Relaxed structures: Sc4RuCo3

In Sc4RuCo3, every Ru atom was replaced by Fe, Rh or Ir. Each began in the structure of Sc4RuCo3, and the atoms and the lattice relaxed within its symmetry.

Sc4RuCo3 (P4/mmm), relaxed in rMS-RPBEl (VASP):
{"group": "P4/mmm", "cell": {"a": 3.15, "c": 12.584}, "sites": [["Co", "1c", 0.5, 0.5, 0], ["Co", "2h", 0.5, 0.5, 0.2458], ["Ru", "1d", 0.5, 0.5, 0.5], ["Sc", "2g", 0, 0, 0.1239], ["Sc", "2g", 0, 0, 0.3725]]}

Sc4FeCo3 (P4/mmm), spin-polarized, relaxed in rMS-RPBEl (VASP):
{"group": "P4/mmm", "cell": {"a": 3.151, "c": 12.484}, "sites": [["Co", "1c", 0.5, 0.5, 0], ["Co", "2h", 0.5, 0.5, 0.2484], ["Fe", "1d", 0.5, 0.5, 0.5], ["Sc", "2g", 0, 0, 0.1257], ["Sc", "2g", 0, 0, 0.3765]]}
